Relaxed structures: BaIn2SiGe

Films of BaIn2SiGe with (100) faces were cut to different thicknesses. Each has the bulk's composition, and bare surfaces. The in-plane lattice was held at the bulk's, and all atoms relaxed.

The (100) surface of BaIn2SiGe (I4mm), 4.6 Å film, relaxed in PBEsol (VASP):
10
Lattice="12.0012 0 0 0 4.5944 0 0 0 15.2973" pbc="T T F"
In 2.795 0 6.15
Ba 6.032 2.297 6.248
In 9.237 0 6.285
Ge 1.225 2.297 6.874
Si 10.714 2.297 6.967
Si 4.713 0 8.33
Ge 7.226 0 8.423
Ba 0.032 0 9.05
In 3.236 2.297 9.012
In 8.796 2.297 9.147

The (100) surface of BaIn2SiGe (I4mm), 6.9 Å film, relaxed in PBEsol (VASP):
15
Lattice="12.0012 0 0 0 4.5944 0 0 0 17.5945" pbc="T T F"
In 9.043 0 6.241
In 3.02 0 6.325
Ge 1.372 2.297 6.499
Ba 6.017 2.297 6.526
Si 10.563 2.297 6.579
Si 4.771 0 8.797
Ge 7.207 0 8.797
Ba 11.991 0 8.797
In 2.997 2.297 8.797
In 9.013 2.297 8.797
Si 10.563 2.297 11.016
Ge 1.372 2.297 11.096
Ba 6.017 2.297 11.069
In 3.02 0 11.27
In 9.043 0 11.354

The (100) surface of BaIn2SiGe (I4mm), 9.2 Å film, relaxed in PBEsol (VASP):
20
Lattice="12.0012 0 0 0 4.5944 0 0 0 19.8918" pbc="T T F"
In 2.943 0 6.174
In 9.125 0 6.189
Ge 1.238 2.297 6.519
Ba 6.025 2.297 6.532
Si 10.673 2.297 6.639
Si 4.682 0 8.729
Ge 7.281 0 8.748
In 2.97 2.297 8.713
Ba 11.995 0 8.827
In 9.075 2.297 8.826
In 3.075 0 11.066
Ge 1.28 2.297 11.144
Ba 5.994 2.297 11.065
In 8.97 0 11.179
Si 10.682 2.297 11.163
Si 4.672 0 13.253
Ba 0.025 0 13.359
Ge 7.239 0 13.372
In 3.125 2.297 13.703
In 8.944 2.297 13.718
